Relaxed structures: AgGaSeTe

Biaxial strain was applied to AgGaSeTe in the (001) plane. Positive strain is tensile. Indices refer to the conventional cell of the ordered crystal (Cc). On the tetragonal axes of the simpler crystal in which Ag and Ga aren't told apart, (001) is of the type {001}. The atoms and the rest of the lattice relaxed, so that the only stress is the imposed one.

AgGaSeTe (Cc), -2.4% biaxial strain in the (001) plane, relaxed in PBEsol (VASP):
{"group": "Cc", "cell": {"a": 8.41, "b": 8.41, "c": 7.246, "beta": 124.07}, "sites": [["Ag", "4a", 0.3622, 0.3641, 0.5005], ["Ga", "4a", 0.3853, 0.1149, 0.9997], ["Se", "4a", 0.4923, 0.1138, 0.7492], ["Te", "4a", 0.0101, 0.1315, 0.7507]]}

AgGaSeTe (Cc), -1.2% biaxial strain in the (001) plane, relaxed in PBEsol (VASP):
{"group": "Cc", "cell": {"a": 8.513, "b": 8.514, "c": 7.197, "beta": 124.86}, "sites": [["Ag", "4a", 0.3625, 0.3647, 0.5005], ["Ga", "4a", 0.3852, 0.1149, 0.9996], ["Se", "4a", 0.4919, 0.1137, 0.7492], ["Te", "4a", 0.0104, 0.1321, 0.7507]]}

AgGaSeTe (Cc), +1.2% biaxial strain in the (001) plane, relaxed in PBEsol (VASP):
{"group": "Cc", "cell": {"a": 8.72, "b": 8.72, "c": 7.098, "beta": 126.46}, "sites": [["Ag", "4a", 0.3627, 0.3657, 0.5003], ["Ga", "4a", 0.385, 0.1147, 0.9997], ["Se", "4a", 0.491, 0.1135, 0.749], ["Te", "4a", 0.0113, 0.1333, 0.7509]]}

AgGaSeTe (Cc), +2.4% biaxial strain in the (001) plane, relaxed in PBEsol (VASP):
{"group": "Cc", "cell": {"a": 8.824, "b": 8.824, "c": 7.048, "beta": 127.29}, "sites": [["Ag", "4a", 0.3629, 0.3661, 0.5003], ["Ga", "4a", 0.3849, 0.1146, 0.9998], ["Se", "4a", 0.4905, 0.1133, 0.7489], ["Te", "4a", 0.0117, 0.1339, 0.751]]}

AgGaSeTe (Cc), +2.4% biaxial strain in the (001) plane, other dimensions held, relaxed in PBEsol (VASP):
{"group": "Cc", "cell": {"a": 8.824, "b": 8.824, "c": 7.206, "beta": 126.3}, "sites": [["Ag", "4a", 0.3634, 0.3661, 0.5003], ["Ga", "4a", 0.3848, 0.1145, 0.9998], ["Se", "4a", 0.4904, 0.113, 0.7492], ["Te", "4a", 0.0114, 0.1338, 0.7507]]}
